Relaxed structures from a DFT study of C on Ga's site in GaAs (F-43m); neutral

They can include metastable forms, forms that only their symmetry keeps from distorting, and reference structures, such as a clean host or a free molecule. Many lattices were held, and may come from another functional.

A supercell with the defect (32 As, 1 C and 31 Ga atoms, net moment 1 μB), relaxed in r2SCAN:
64
Lattice="0 11.3437 0 -11.3437 0 0 0 0 11.3437" pbc="T T T"
Ga -5.672 -0.001 0
C 0 -0.001 0.001
Ga -2.781 2.78 0.017
Ga -5.672 5.671 0
Ga 0 5.671 0
Ga -8.563 8.562 0.017
As -10.097 1.246 1.247
As -1.246 10.096 1.247
As -4.258 1.419 1.42
As -7.119 4.223 1.408
As -1.419 4.257 1.42
As -9.924 7.084 1.42
As -4.224 7.119 1.408
As -7.085 9.923 1.42
Ga -2.78 0.016 2.781
Ga -5.683 2.836 2.837
Ga -0.017 2.78 2.781
Ga -8.506 5.66 2.838
Ga -2.837 5.682 2.837
Ga -5.661 8.506 2.838
Ga -11.327 8.562 2.781
Ga -8.563 11.326 2.781
As -7.119 1.407 4.224
As -9.936 4.223 4.224
As -1.407 7.119 4.224
As -4.224 9.935 4.224
As -1.419 1.418 4.259
As -4.253 4.253 4.254
As -7.09 7.089 4.254
As -9.924 9.923 4.259
Ga -5.672 -0.001 5.672
Ga 0 -0.001 5.672
Ga -8.506 2.836 5.661
Ga -2.837 2.836 5.683
Ga -5.672 5.671 5.672
Ga 0 5.671 5.672
Ga -8.506 8.506 5.683
Ga -2.837 8.506 5.661
As -9.924 1.419 7.086
As -4.224 1.407 7.12
As -1.407 4.223 7.12
As -7.09 4.253 7.09
As -9.936 7.119 7.12
As -4.253 7.089 7.09
As -7.119 9.935 7.12
As -1.419 9.923 7.086
Ga -5.661 2.836 8.507
Ga -8.506 5.682 8.507
Ga -2.837 5.66 8.507
Ga -5.683 8.506 8.507
Ga -8.563 0.016 8.563
Ga -11.327 2.78 8.563
Ga -0.017 8.562 8.563
Ga -2.781 11.326 8.563
As -7.085 1.418 9.925
As -4.224 4.223 9.937
As -9.924 4.257 9.924
As -7.119 7.119 9.937
As -1.419 7.084 9.925
As -4.258 9.923 9.925
As -1.247 1.246 10.097
As -10.097 10.096 10.097
Ga -8.563 2.78 11.327
Ga -2.78 8.562 11.327

A supercell with the defect (108 As, 1 C and 107 Ga atoms, net moment 1 μB), relaxed in r2SCAN:
216
Lattice="0 17.0155 0 -17.0155 0 0 0 0 17.0155" pbc="T T T"
Ga -11.345 -0.001 0.001
Ga -5.674 0.001 -0.001
Ga -8.508 2.834 0.001
Ga -2.78 2.779 0.013
Ga -11.368 5.647 0.001
Ga -0.001 5.671 0.001
Ga -14.182 8.507 0
Ga -2.833 8.507 0
Ga 0.001 11.342 -0.001
Ga -14.236 14.236 0.013
Ga -8.508 14.182 0
C -0.005 17.01 0.005
As -1.24 15.775 1.241
As -15.774 1.241 1.265
As -9.929 1.418 1.418
As -4.258 1.422 1.416
As -12.807 4.209 1.409
As -7.089 4.253 1.416
As -1.418 4.253 1.418
As -15.598 7.087 1.418
As -9.936 7.079 1.412
As -4.252 7.088 1.417
As -12.763 9.927 1.416
As -7.077 9.939 1.411
As -1.418 9.927 1.418
As -15.594 12.757 1.416
As -9.928 12.764 1.417
As -4.205 12.811 1.403
As -12.762 15.597 1.418
As -7.089 15.598 1.418
Ga -8.508 0 2.833
Ga -2.77 0.03 2.77
Ga -11.357 2.831 2.832
Ga -5.674 2.84 2.838
Ga -0.013 2.779 2.78
Ga -14.185 5.658 2.832
Ga -8.51 5.672 2.833
Ga -2.837 5.672 2.837
Ga -11.344 8.505 2.833
Ga -5.668 8.513 2.832
Ga 0 8.507 2.833
Ga -14.176 11.341 2.838
Ga -8.503 11.347 2.832
Ga -2.828 11.361 2.828
Ga -16.985 14.245 2.77
Ga -11.343 14.179 2.837
Ga -5.655 14.188 2.828
Ga -14.236 17.003 2.78
As -12.802 1.409 4.216
As -15.606 4.214 4.216
As -9.932 4.249 4.248
As -12.766 7.084 4.248
As -4.246 9.935 4.246
As -7.081 12.769 4.246
As -1.403 12.811 4.205
As -4.205 15.612 4.205
As -7.089 1.417 4.251
As -1.416 1.422 4.258
As -4.255 4.255 4.255
As -7.089 7.092 4.25
As -1.417 7.088 4.252
As -15.599 9.926 4.251
As -9.924 9.926 4.25
As -12.76 12.761 4.255
As -15.594 15.6 4.258
As -9.928 15.599 4.252
Ga -11.364 0.002 5.649
Ga -5.645 0.002 5.645
Ga -17.013 5.651 5.649
Ga -17.014 11.37 5.645
Ga 0.001 0.001 5.674
Ga -14.184 2.832 5.66
Ga -8.511 2.834 5.671
Ga -2.838 2.84 5.674
Ga -11.346 5.67 5.67
Ga -5.672 5.675 5.672
Ga -14.182 8.504 5.671
Ga -8.507 8.509 5.67
Ga -2.832 8.513 5.668
Ga -11.341 11.343 5.672
Ga -5.667 11.348 5.667
Ga -14.176 14.178 5.674
Ga -8.503 14.184 5.668
Ga -2.828 14.188 5.654
As -15.597 1.418 7.089
As -9.937 1.413 7.081
As -4.251 1.417 7.089
As -12.767 4.248 7.085
As -7.09 4.252 7.09
As -1.416 4.253 7.089
As -15.602 7.078 7.081
As -9.927 7.089 7.088
As -4.25 7.092 7.089
As -12.764 9.925 7.09
As -7.087 9.928 7.087
As -1.411 9.939 7.077
As -15.599 12.764 7.089
As -9.924 12.765 7.089
As -4.246 12.769 7.081
As -12.763 15.599 7.089
As -7.077 15.604 7.077
As -1.418 15.598 7.089
Ga -14.182 -0.001 8.508
Ga -8.506 0.002 8.506
Ga -2.833 0 8.508
Ga -11.346 2.833 8.507
Ga -5.671 2.834 8.511
Ga 0 2.834 8.508
Ga -14.182 5.669 8.507
Ga -8.508 5.671 8.508
Ga -2.833 5.672 8.51
Ga -17.013 8.509 8.506
Ga -11.345 8.507 8.508
Ga -5.67 8.509 8.507
Ga -14.182 11.344 8.511
Ga -8.507 11.345 8.507
Ga -2.832 11.347 8.503
Ga -11.344 14.183 8.51
Ga -5.668 14.184 8.503
Ga 0 14.182 8.508
As -12.766 1.416 9.93
As -7.081 1.413 9.937
As -1.418 1.418 9.929
As -15.6 4.249 9.93
As -4.248 4.249 9.932
As -9.927 4.251 9.927
As -12.765 7.089 9.927
As -7.088 7.089 9.927
As -1.412 7.079 9.936
As -15.602 9.934 9.937
As -9.927 9.927 9.927
As -4.25 9.926 9.924
As -12.766 12.767 9.932
As -7.089 12.765 9.924
As -1.417 12.764 9.928
As -15.598 15.597 9.929
As -9.936 15.603 9.936
As -4.252 15.599 9.928
Ga -0.001 -0.001 11.345
Ga -14.181 2.834 11.348
Ga -8.507 2.833 11.346
Ga -11.344 5.672 11.344
Ga -5.67 5.67 11.346
Ga -14.182 8.509 11.346
Ga -8.508 8.507 11.345
Ga -2.833 8.505 11.344
Ga -11.346 11.346 11.346
Ga -5.672 11.343 11.341
Ga -8.51 14.183 11.344
Ga -2.837 14.179 11.343
Ga -11.368 -0.001 11.368
Ga -5.649 0.002 11.364
Ga -2.832 2.831 11.357
Ga -0.001 5.647 11.368
Ga -17.013 11.366 11.364
Ga -14.185 14.184 11.357
As -15.602 1.414 12.767
As -9.93 1.416 12.766
As -4.216 1.409 12.802
As -7.085 4.248 12.767
As -1.409 4.209 12.807
As -12.763 4.253 12.763
As -15.6 7.086 12.766
As -9.927 7.089 12.765
As -4.248 7.084 12.766
As -12.767 9.93 12.767
As -7.09 9.925 12.764
As -1.416 9.927 12.763
As -15.606 12.8 12.802
As -9.932 12.767 12.766
As -4.255 12.761 12.761
As -12.807 15.606 12.807
As -7.089 15.6 12.763
As -1.418 15.597 12.762
Ga -14.247 0.008 14.247
Ga -8.508 0 14.182
Ga -17.007 2.768 14.247
Ga -11.348 2.834 14.181
Ga -5.66 2.832 14.184
Ga -14.181 5.668 14.181
Ga -8.507 5.669 14.182
Ga -2.832 5.658 14.185
Ga -11.346 8.509 14.182
Ga -5.671 8.504 14.182
Ga 0 8.507 14.182
Ga -8.511 11.344 14.182
Ga -2.838 11.341 14.176
Ga -14.184 11.356 14.184
Ga -11.357 14.184 14.185
Ga -5.674 14.178 14.176
Ga -0.013 14.236 14.236
Ga -2.78 17.003 14.236
As -12.767 1.414 15.602
As -7.089 1.418 15.597
As -15.602 4.248 15.602
As -9.93 4.249 15.6
As -4.216 4.214 15.606
As -12.766 7.086 15.6
As -7.081 7.078 15.602
As -1.418 7.087 15.598
As -15.597 9.926 15.597
As -9.937 9.934 15.602
As -4.251 9.926 15.599
As -12.802 12.8 15.606
As -7.089 12.764 15.599
As -1.416 12.757 15.594
As -9.929 15.597 15.598
As -4.258 15.6 15.594
As -1.265 1.241 15.774
As -15.774 15.751 15.774
Ga -14.247 2.768 17.007
Ga -5.649 5.651 17.013
Ga -8.506 8.509 17.013
Ga -11.364 11.366 17.013
Ga -5.645 11.37 17.014
Ga -2.77 14.245 16.985

A supercell with the defect (32 As, 1 C and 31 Ga atoms, net moment 1 μB), relaxed in HSE06 with r2SCAN's correction to the forces for the k-mesh:
64
Lattice="0 11.3332 0 -11.3332 0 0 0 0 11.3332" pbc="T T T"
Ga -5.667 -0.001 0
C -0.001 -0.001 0.001
Ga -2.777 2.775 0.017
Ga -5.666 5.667 0
Ga 0 5.666 0
Ga -8.558 8.556 0.017
As -10.096 1.237 1.238
As -1.236 10.097 1.236
As -4.255 1.419 1.418
As -7.114 4.219 1.404
As -1.417 4.254 1.417
As -9.915 7.079 1.418
As -4.217 7.116 1.404
As -7.08 9.916 1.417
Ga -2.775 0.019 2.775
Ga -5.679 2.834 2.835
Ga -0.017 2.775 2.777
Ga -8.499 5.655 2.835
Ga -2.834 5.678 2.834
Ga -5.655 8.499 2.834
Ga -11.315 8.558 2.775
Ga -8.558 11.316 2.777
As -7.114 1.406 4.219
As -9.928 4.22 4.219
As -4.249 4.25 4.249
As -7.083 7.084 4.249
As -1.404 7.116 4.217
As -4.218 9.929 4.218
As -1.417 1.418 4.255
As -9.915 9.916 4.255
Ga -5.667 0 5.666
Ga 0 -0.001 5.667
Ga -8.499 2.834 5.656
Ga -2.835 2.834 5.679
Ga -5.667 5.666 5.667
Ga 0 5.667 5.666
Ga -8.499 8.498 5.679
Ga -2.834 8.499 5.655
As -9.915 1.418 7.08
As -4.219 1.406 7.114
As -7.083 4.25 7.083
As -1.405 4.219 7.114
As -9.927 7.114 7.114
As -4.249 7.084 7.083
As -7.114 9.929 7.114
As -1.417 9.916 7.08
Ga -5.656 2.834 8.499
Ga -8.499 5.677 8.499
Ga -2.835 5.655 8.499
Ga -5.679 8.498 8.499
Ga -8.559 0.015 8.559
Ga -11.318 2.775 8.558
Ga -0.017 8.556 8.558
Ga -2.777 11.316 8.558
As -7.079 1.418 9.915
As -4.219 4.22 9.927
As -9.915 4.254 9.915
As -7.114 7.114 9.928
As -1.417 7.079 9.915
As -4.254 9.916 9.915
As -1.238 1.237 10.096
As -10.097 10.095 10.097
Ga -8.558 2.775 11.318
Ga -2.775 8.558 11.315

A supercell with the defect (32 As, 1 C and 31 Ga atoms, net moment 1 μB), relaxed in PBEsol with r2SCAN's correction to the forces for the k-mesh:
64
Lattice="0 11.3667 0 -11.3667 0 0 0 0 11.3667" pbc="T T T"
Ga -5.683 0 0
Ga -2.778 2.779 0.022
Ga -5.683 5.684 -0.001
Ga 0 5.683 0
Ga -8.588 8.588 0.022
As -10.137 1.23 1.225
As -1.229 10.138 1.229
As -4.269 1.422 1.424
As -7.139 4.228 1.409
As -1.423 4.27 1.423
As -9.945 7.098 1.424
As -4.229 7.137 1.408
As -7.096 9.943 1.423
Ga -2.78 0.018 2.78
Ga -5.698 2.842 2.845
Ga -0.022 2.779 2.778
Ga -8.525 5.669 2.845
Ga -2.845 5.697 2.845
Ga -5.67 8.522 2.845
Ga -11.349 8.587 2.78
Ga -8.588 11.345 2.778
As -7.141 1.406 4.228
As -9.961 4.226 4.228
As -1.408 7.137 4.229
As -4.23 9.959 4.23
As -1.424 1.422 4.269
As -4.262 4.261 4.262
As -7.105 7.104 4.263
As -9.944 9.943 4.269
Ga -5.683 0.001 5.683
Ga 0 0 5.684
Ga -8.522 2.845 5.668
Ga -2.845 2.842 5.698
Ga -5.684 5.683 5.684
Ga 0.001 5.684 5.683
Ga -8.525 8.521 5.698
Ga -2.845 8.522 5.67
As -9.942 1.425 7.096
As -4.228 1.406 7.14
As -1.409 4.228 7.139
As -7.104 4.262 7.104
As -9.961 7.139 7.141
As -4.262 7.104 7.105
As -1.423 9.943 7.096
As -7.139 9.958 7.139
Ga -5.668 2.845 8.522
Ga -8.522 5.699 8.522
Ga -2.845 5.669 8.525
Ga -5.698 8.521 8.525
Ga -8.584 0.021 8.584
Ga -11.346 2.782 8.584
Ga -0.022 8.588 8.588
Ga -2.778 11.345 8.588
As -7.096 1.424 9.942
As -9.942 4.271 9.942
As -1.424 7.098 9.945
As -4.269 9.943 9.944
As -4.228 4.226 9.961
As -7.141 7.139 9.961
As -1.225 1.23 10.137
As -10.137 10.142 10.137
Ga -8.584 2.782 11.346
Ga -2.78 8.587 11.349
C -11.359 0.008 11.359
